Trigonal CsAcOSe from first principles

This crystal was built from CsAcSSe (R3m) by replacing S by O.

The geometry is from r2SCAN (our DFT code, 590 eV cutoff) under symmetry constraints. Single-point runs followed with the hybrid HSE06 (VASP). Values from PBEsol (our DFT code) and AM05 (VASP) follow a separate relaxation.

Computing times, on virtual CPUs of a shared AMD EPYC server
Method | k-points | One run
r2SCAN (our DFT code) | 8×8×8 | 79 s on 1 CPU
PBEsol (our DFT code) | 8×8×8 | 43 s on 1 CPU
AM05 (VASP) | 8×8×8 | not given
HSE06 (VASP) | 4×4×4 | not given
One run is the wall time to compute the 4-atom cell from scratch, at fixed geometry with those k-points, plus any analysis of its bands, orbitals and charges, which differs between methods.

A machine-learned potential finds that this structure, once disturbed, distorts and gains at least 22 meV per atom. Spin-orbit coupling is left out of the properties listed below, though the crystal holds Ac.

Band gap (eV): r2SCAN gives 2.26, HSE06 gives 2.66, PBEsol gives 1.79, AM05 gives 1.84
Formation energy (eV/atom): r2SCAN gives −2.312, PBEsol gives −2.085
Volume per atom (Å³): r2SCAN gives 30.52, PBEsol gives 29.46, AM05 gives 30.25
Mean static permittivity: r2SCAN gives 12.7, PBEsol gives 13.0
Harmonic-mean electron mass (m_e): r2SCAN gives 0.397, PBEsol gives 0.354, AM05 gives 0.357
Harmonic-mean hole mass (m_e): r2SCAN gives 1.06, AM05 gives 1.00
Mean electronic permittivity: r2SCAN gives 4.34, PBEsol gives 4.93

In r2SCAN the gap is nearly direct; the valence edge is mainly Se p; the conduction edge is mainly Cs s.

At 0 K, r2SCAN finds no imaginary vibration at the zone centre, though PBEsol finds it unstable against strain.

The crystal is trigonal (R3m). Its primitive cell in POSCAR format:
CsAcOSe
1.0
2.0836 3.609 0
-2.0836 3.609 0
0 -2.406 8.1182
O Se Cs Ac
1 1 1 1
Direct
0.2162 0.2162 0.6487
0.4314 0.4314 0.2943
0.0008 0.0008 0.0025
0.8468 0.8468 0.5403